Crystal record: BaSrCd4Sb4 (P2/m)

This crystal was modelled from BaCaCd4Sb4 (P2/m; itself made from BaCd2P2 by substitution) by replacing Ca by Sr.

Structure relaxed by PBE in a DFT program. Relaxed separately: the machine-learned potential PET-OMat-S and r2SCAN.

Computing times, on virtual CPUs of a shared Intel Xeon (Granite Rapids) server
Method | k-points | One run
PBE | 4×6×4 | 94 s on 1 CPU
r2SCAN | 4×6×4 | 94 s on 2 CPUs
PET-OMat-S | n/a | under 1 s on 1 CPU
One run is the wall time to compute the 10-atom cell from scratch, at fixed geometry with those k-points, plus any analysis of its bands, orbitals and charges, which differs between methods.

The density of states is a broadened average over interpolated bands, and can be 20% or more from the value at the Fermi level itself.

{"space_group": "P2/m (No. 10)", "abc_angstrom": [8.015, 4.837, 8.356], "angles": [90, 90.06, 90], "sites": [["Sr", "1a", 0, 0, 0], ["Cd", "2m", 0.3611, 0, 0.3318], ["Cd", "2n", 0.6263, 0.5, 0.1668], ["Sb", "2m", 0.2626, 0, 0.6705], ["Sb", "2n", 0.2504, 0.5, 0.1611], ["Ba", "1f", 0, 0.5, 0.5]]}

Property | PBE | PET-OMat-S | r2SCAN
Band gap (eV) | 0.00 | n/a | 0.27
Formation energy (eV/atom) | −0.537 | −0.515 | −0.671
Volume per atom (Å³) | 32.39 | 32.60 | 31.80
Bulk modulus (GPa) | 36 | 36 | n/a
Density of states at E_F (states/eV per atom) | 0.04 | n/a | n/a
Shear modulus (GPa) | 17 | 15 | n/a
Highest phonon at Γ (cm⁻¹) | 133 | 128 | n/a

It has no band gap in PBE, and the states at the Fermi level are mainly Sb p and Cd s.

At 0 K, PBE finds no imaginary vibration at the zone centre.